Relaxed structures: CdGa2SiO6

One point defect at a time was put into CdGa2SiO6: Ga vacancy; Si-on-Ga antisite; Cd-on-Ga antisite. The perfect cell has 40 atoms. Its lattice was held, and the atoms relaxed.

CdGa2SiO6 (P-3m1), relaxed in r2SCAN:
{"group": "P-3m1", "cell": {"a": 2.993, "c": 14.726}, "sites": [["Cd", "1b", 0, 0, 0.5], ["Ga", "2d", "1/3", "2/3", 0.7165], ["O", "2c", 0, 0, 0.2362], ["O", "2d", "1/3", "2/3", 0.5964], ["O", "2d", "1/3", "2/3", 0.9448], ["Si", "1a", 0, 0, 0]]}

CdGa2SiO6 (P-3m1), relaxed in PBEsol:
{"group": "P-3m1", "cell": {"a": 2.992, "c": 15.009}, "sites": [["Cd", "1b", 0, 0, 0.5], ["Ga", "2d", "1/3", "2/3", 0.2877], ["O", "2c", 0, 0, 0.2398], ["O", "2d", "1/3", "2/3", 0.0546], ["O", "2d", "1/3", "2/3", 0.406], ["Si", "1a", 0, 0, 0]]}

CdGa2SiO6 (P-3m1), relaxed in r2SCAN+D3(BJ)-ATM:
{"group": "P-3m1", "cell": {"a": 2.989, "c": 14.492}, "sites": [["Cd", "1b", 0, 0, 0.5], ["Ga", "2d", "1/3", "2/3", 0.7197], ["O", "2c", 0, 0, 0.2322], ["O", "2d", "1/3", "2/3", 0.5978], ["O", "2d", "1/3", "2/3", 0.944], ["Si", "1a", 0, 0, 0]]}

A neutral Ga vacancy in CdGa2SiO6 (P-3m1), 40-atom cell, spin-polarized, relaxed in r2SCAN:
{"group": "P3m1", "cell": {"a": 5.987, "c": 14.726}, "sites": [["Cd", "1c", "2/3", "1/3", 0.4991], ["Cd", "3d", 0.1656, 0.3311, 0.5008], ["Ga", "1b", "1/3", "2/3", 0.2847], ["Ga", "3d", 0.0025, 0.5012, 0.7184], ["Ga", "3d", 0.3336, 0.1668, 0.282], ["O", "1a", 0, 0, 0.5943], ["O", "1a", 0, 0, 0.9467], ["O", "1b", "1/3", "2/3", 0.0556], ["O", "1b", "1/3", "2/3", 0.4061], ["O", "1c", "2/3", "1/3", 0.2362], ["O", "1c", "2/3", "1/3", 0.7582], ["O", "3d", 0.0009, 0.5005, 0.5937], ["O", "3d", 0.1676, 0.3352, 0.2374], ["O", "3d", 0.1739, 0.3479, 0.7657], ["O", "3d", 0.3327, 0.1664, 0.4028], ["O", "3d", 0.3345, 0.1672, 0.0564], ["O", "3d", 0.5004, 0.0008, 0.9455], ["Si", "1c", "2/3", "1/3", 0.0005], ["Si", "3d", 0.1666, 0.3331, 0.9993]]}

A neutral Ga vacancy in CdGa2SiO6 (P-3m1), 40-atom cell, spin-polarized, relaxed in PBEsol:
{"group": "P3m1", "cell": {"a": 5.984, "c": 15.009}, "sites": [["Cd", "1a", 0, 0, 0.4996], ["Cd", "3d", 0.0066, 0.5033, 0.504], ["Ga", "1c", "2/3", "1/3", 0.2932], ["Ga", "3d", 0.1666, 0.3332, 0.2872], ["Ga", "3d", 0.3374, 0.1687, 0.7151], ["O", "1a", 0, 0, 0.2409], ["O", "1a", 0, 0, 0.7538], ["O", "1b", "1/3", "2/3", 0.5975], ["O", "1b", "1/3", "2/3", 0.945], ["O", "1c", "2/3", "1/3", 0.0527], ["O", "1c", "2/3", "1/3", 0.4126], ["O", "3d", 0.1661, 0.3322, 0.0535], ["O", "3d", 0.167, 0.334, 0.4064], ["O", "3d", 0.3318, 0.1659, 0.5911], ["O", "3d", 0.3328, 0.1664, 0.9437], ["O", "3d", 0.5019, 0.0037, 0.2429], ["O", "3d", 0.5024, 0.0047, 0.7571], ["Si", "1a", 0, 0, 0.9981], ["Si", "3d", 0.0001, 0.5001, 0.9972]]}

A neutral Ga vacancy in CdGa2SiO6 (P-3m1), 40-atom cell, spin-polarized, relaxed in r2SCAN+D3(BJ)-ATM:
{"group": "P3m1", "cell": {"a": 5.978, "c": 14.492}, "sites": [["Cd", "1c", "2/3", "1/3", 0.499], ["Cd", "3d", 0.1654, 0.3308, 0.5011], ["Ga", "1b", "1/3", "2/3", 0.2819], ["Ga", "3d", 0.0026, 0.5013, 0.7219], ["Ga", "3d", 0.3335, 0.1668, 0.2788], ["O", "1a", 0, 0, 0.5964], ["O", "1a", 0, 0, 0.9461], ["O", "1b", "1/3", "2/3", 0.0563], ["O", "1b", "1/3", "2/3", 0.4051], ["O", "1c", "2/3", "1/3", 0.2325], ["O", "1c", "2/3", "1/3", 0.7622], ["O", "3d", 0.0006, 0.5003, 0.5952], ["O", "3d", 0.1677, 0.3354, 0.2338], ["O", "3d", 0.1729, 0.3458, 0.7692], ["O", "3d", 0.3325, 0.1663, 0.4015], ["O", "3d", 0.3345, 0.1673, 0.0573], ["O", "3d", 0.5005, 0.0011, 0.9446], ["Si", "1c", "2/3", "1/3", 0.0005], ["Si", "3d", 0.1665, 0.333, 0.9991]]}

A neutral Si-on-Ga antisite in CdGa2SiO6 (P-3m1), 40-atom cell, relaxed in r2SCAN:
{"group": "P3m1", "cell": {"a": 5.987, "c": 14.726}, "sites": [["Cd", "1c", "2/3", "1/3", 0.4973], ["Cd", "3d", 0.1652, 0.3303, 0.4997], ["Ga", "1b", "1/3", "2/3", 0.2838], ["Ga", "3d", 0.001, 0.5005, 0.7149], ["Ga", "3d", 0.3324, 0.1662, 0.2829], ["O", "1a", 0, 0, 0.6128], ["O", "1a", 0, 0, 0.9457], ["O", "1b", "1/3", "2/3", 0.0559], ["O", "1b", "1/3", "2/3", 0.4043], ["O", "1c", "2/3", "1/3", 0.2371], ["O", "1c", "2/3", "1/3", 0.7623], ["O", "3d", 0.0009, 0.5004, 0.5945], ["O", "3d", 0.0013, 0.5007, 0.9445], ["O", "3d", 0.1503, 0.3006, 0.7611], ["O", "3d", 0.1669, 0.3338, 0.236], ["O", "3d", 0.3304, 0.1652, 0.4037], ["O", "3d", 0.3348, 0.1674, 0.0556], ["Si", "1a", 0, 0, 0.7199], ["Si", "1c", "2/3", "1/3", 0.0005], ["Si", "3d", 0.1669, 0.3338, 0.0007]]}

A neutral Si-on-Ga antisite in CdGa2SiO6 (P-3m1), 40-atom cell, relaxed in PBEsol:
{"group": "P3m1", "cell": {"a": 5.984, "c": 15.009}, "sites": [["Cd", "1c", "2/3", "1/3", 0.4962], ["Cd", "3d", 0.1649, 0.3298, 0.499], ["Ga", "1b", "1/3", "2/3", 0.2875], ["Ga", "3d", 0.0001, 0.5001, 0.7098], ["Ga", "3d", 0.3323, 0.1662, 0.2862], ["O", "1a", 0, 0, 0.6104], ["O", "1a", 0, 0, 0.9474], ["O", "1b", "1/3", "2/3", 0.0567], ["O", "1b", "1/3", "2/3", 0.4062], ["O", "1c", "2/3", "1/3", 0.24], ["O", "1c", "2/3", "1/3", 0.7583], ["O", "3d", 0.0007, 0.5004, 0.9468], ["O", "3d", 0.0009, 0.5004, 0.5912], ["O", "3d", 0.1512, 0.3024, 0.7572], ["O", "3d", 0.1671, 0.3341, 0.239], ["O", "3d", 0.3303, 0.1651, 0.4053], ["O", "3d", 0.3341, 0.167, 0.0565], ["Si", "1a", 0, 0, 0.7161], ["Si", "1c", "2/3", "1/3", 0.0019], ["Si", "3d", 0.1668, 0.3335, 0.0022]]}

A neutral Si-on-Ga antisite in CdGa2SiO6 (P-3m1), 40-atom cell, relaxed in r2SCAN+D3(BJ)-ATM:
{"group": "P3m1", "cell": {"a": 5.978, "c": 14.492}, "sites": [["Cd", "1c", "2/3", "1/3", 0.4974], ["Cd", "3d", 0.1652, 0.3303, 0.4998], ["Ga", "1b", "1/3", "2/3", 0.2806], ["Ga", "3d", 0.0011, 0.5005, 0.7184], ["Ga", "3d", 0.3324, 0.1662, 0.2797], ["O", "1a", 0, 0, 0.6143], ["O", "1a", 0, 0, 0.9449], ["O", "1b", "1/3", "2/3", 0.0566], ["O", "1b", "1/3", "2/3", 0.403], ["O", "1c", "2/3", "1/3", 0.2333], ["O", "1c", "2/3", "1/3", 0.7663], ["O", "3d", 0.0009, 0.5004, 0.5961], ["O", "3d", 0.0017, 0.5009, 0.9433], ["O", "3d", 0.1503, 0.3005, 0.7649], ["O", "3d", 0.1669, 0.3338, 0.2322], ["O", "3d", 0.3304, 0.1652, 0.4024], ["O", "3d", 0.3353, 0.1676, 0.0561], ["Si", "1a", 0, 0, 0.7231], ["Si", "1c", "2/3", "1/3", 0.0003], ["Si", "3d", 0.167, 0.3339, 0.0005]]}

A neutral Cd-on-Ga antisite in CdGa2SiO6 (P-3m1), 40-atom cell, spin-polarized, relaxed in r2SCAN:
{"group": "P3m1", "cell": {"a": 5.987, "c": 14.726}, "sites": [["Cd", "1a", 0, 0, 0.7049], ["Cd", "1c", "2/3", "1/3", 0.5073], ["Cd", "3d", 0.1734, 0.3468, 0.4939], ["Ga", "1b", "1/3", "2/3", 0.2729], ["Ga", "3d", 0.0066, 0.5033, 0.7245], ["Ga", "3d", 0.3352, 0.1676, 0.2814], ["O", "1a", 0, 0, 0.5676], ["O", "1a", 0, 0, 0.9477], ["O", "1b", "1/3", "2/3", 0.058], ["O", "1b", "1/3", "2/3", 0.3947], ["O", "1c", "2/3", "1/3", 0.2335], ["O", "1c", "2/3", "1/3", 0.7627], ["O", "3d", 0.0056, 0.5028, 0.5993], ["O", "3d", 0.1645, 0.3289, 0.234], ["O", "3d", 0.1771, 0.3542, 0.7744], ["O", "3d", 0.3336, 0.1668, 0.0578], ["O", "3d", 0.342, 0.171, 0.402], ["O", "3d", 0.5002, 0.0005, 0.9476], ["Si", "1c", "2/3", "1/3", 0.0026], ["Si", "3d", 0.1665, 0.3331, 0.0011]]}

A neutral Cd-on-Ga antisite in CdGa2SiO6 (P-3m1), 40-atom cell, spin-polarized, relaxed in PBEsol (doubtful):
{"group": "P3m1", "cell": {"a": 5.984, "c": 15.009}, "sites": [["Cd", "1a", 0, 0, 0.5074], ["Cd", "1b", "1/3", "2/3", 0.7024], ["Cd", "3d", 0.5063, 0.0126, 0.4947], ["Ga", "1c", "2/3", "1/3", 0.2779], ["Ga", "3d", 0.1657, 0.3313, 0.2857], ["Ga", "3d", 0.3402, 0.1701, 0.7197], ["O", "1a", 0, 0, 0.2369], ["O", "1a", 0, 0, 0.7585], ["O", "1b", "1/3", "2/3", 0.5675], ["O", "1b", "1/3", "2/3", 0.9479], ["O", "1c", "2/3", "1/3", 0.057], ["O", "1c", "2/3", "1/3", 0.3978], ["O", "3d", 0.0043, 0.5021, 0.2375], ["O", "3d", 0.1625, 0.3251, 0.4044], ["O", "3d", 0.1666, 0.3332, 0.0569], ["O", "3d", 0.3329, 0.1665, 0.9478], ["O", "3d", 0.3397, 0.1699, 0.5966], ["O", "3d", 0.5104, 0.0207, 0.7704], ["Si", "1a", 0, 0, 0.0022], ["Si", "3d", 0.0002, 0.5001, 0.001]]}

A neutral Cd-on-Ga antisite in CdGa2SiO6 (P-3m1), 40-atom cell, spin-polarized, relaxed in r2SCAN+D3(BJ)-ATM:
{"group": "P3m1", "cell": {"a": 5.978, "c": 14.492}, "sites": [["Cd", "1a", 0, 0, 0.5075], ["Cd", "1b", "1/3", "2/3", 0.7075], ["Cd", "3d", 0.507, 0.0139, 0.4937], ["Ga", "1c", "2/3", "1/3", 0.2689], ["Ga", "3d", 0.1657, 0.3314, 0.2783], ["Ga", "3d", 0.3398, 0.1699, 0.7277], ["O", "1a", 0, 0, 0.2298], ["O", "1a", 0, 0, 0.7667], ["O", "1b", "1/3", "2/3", 0.5682], ["O", "1b", "1/3", "2/3", 0.947], ["O", "1c", "2/3", "1/3", 0.059], ["O", "1c", "2/3", "1/3", 0.3928], ["O", "3d", 0.0049, 0.5024, 0.2302], ["O", "3d", 0.1623, 0.3245, 0.4007], ["O", "3d", 0.1666, 0.3332, 0.0587], ["O", "3d", 0.3326, 0.1663, 0.947], ["O", "3d", 0.339, 0.1695, 0.6008], ["O", "3d", 0.5102, 0.0205, 0.7784], ["Si", "1a", 0, 0, 0.0027], ["Si", "3d", 0.0005, 0.5002, 0.001]]}
